Relaxed structures: CaZn3Ga

In CaZn3Ga, a fraction x of the Ga atoms was replaced by In. Every composition used one cell of 15 atoms with 3 of these sites, and the atoms and the lattice relaxed.

CaZn3Ga (Fmm2), relaxed in r2SCAN (VASP):
{"group": "Fmm2", "cell": {"a": 5.943, "b": 5.962, "c": 10.56}, "sites": [["Ca", "4a", 0, 0, 0.0003], ["Ga", "4a", 0, 0, 0.617], ["Zn", "4a", 0, 0, 0.3835], ["Zn", "8b", 0.25, 0.25, 0.2504]]}

CaZn3Ga (Fmm2), relaxed in PBEsol (GPAW):
{"group": "Fmm2", "cell": {"a": 5.841, "b": 5.857, "c": 10.737}, "sites": [["Ca", "4a", 0, 0, 0.0004], ["Ga", "4a", 0, 0, 0.3857], ["Zn", "4a", 0, 0, 0.6155], ["Zn", "8b", 0.25, 0.25, 0.2484]]}

Ca3Zn9InGa2 (Fmm2), relaxed in PBEsol (GPAW):
{"group": "Fmm2", "cell": {"a": 6.042, "b": 17.762, "c": 10.627}, "sites": [["Ca", "4a", 0, 0, 0.9924], ["Ca", "8c", 0, 0.1686, 0.5017], ["Ga", "8c", 0, 0.1693, 0.1052], ["In", "4a", 0, 0, 0.6362], ["Zn", "4a", 0, 0, 0.3877], ["Zn", "8b", 0.25, 0.25, 0.2458], ["Zn", "8c", 0, 0.1674, 0.8751], ["Zn", "16e", 0.2215, 0.091, 0.2582]]}

Ca3Zn9In2Ga (Fmm2), relaxed in PBEsol (GPAW):
{"group": "Fmm2", "cell": {"a": 6.095, "b": 17.959, "c": 10.742}, "sites": [["Ca", "4a", 0, 0, 0.6679], ["Ca", "8c", 0, 0.1643, 0.1589], ["Ga", "4a", 0, 0, 0.2614], ["In", "8c", 0, 0.1639, 0.7918], ["Zn", "4a", 0, 0, 0.0329], ["Zn", "8b", 0.25, 0.25, 0.4344], ["Zn", "8c", 0, 0.1647, 0.549], ["Zn", "16e", 0.2204, 0.0765, 0.4185]]}

CaZn3In (Fmm2), relaxed in r2SCAN (VASP):
{"group": "Fmm2", "cell": {"a": 6.002, "b": 6.014, "c": 11.434}, "sites": [["Ca", "4a", 0, 0, 0.0143], ["In", "4a", 0, 0, 0.3873], ["Zn", "4a", 0, 0, 0.6198], ["Zn", "8b", 0.25, 0.25, 0.2386]]}

CaZn3In (Fmm2), relaxed in PBEsol (GPAW):
{"group": "Fmm2", "cell": {"a": 5.924, "b": 5.936, "c": 11.409}, "sites": [["Ca", "4a", 0, 0, 0.9852], ["In", "4a", 0, 0, 0.6119], ["Zn", "4a", 0, 0, 0.3817], ["Zn", "8b", 0.25, 0.25, 0.2613]]}
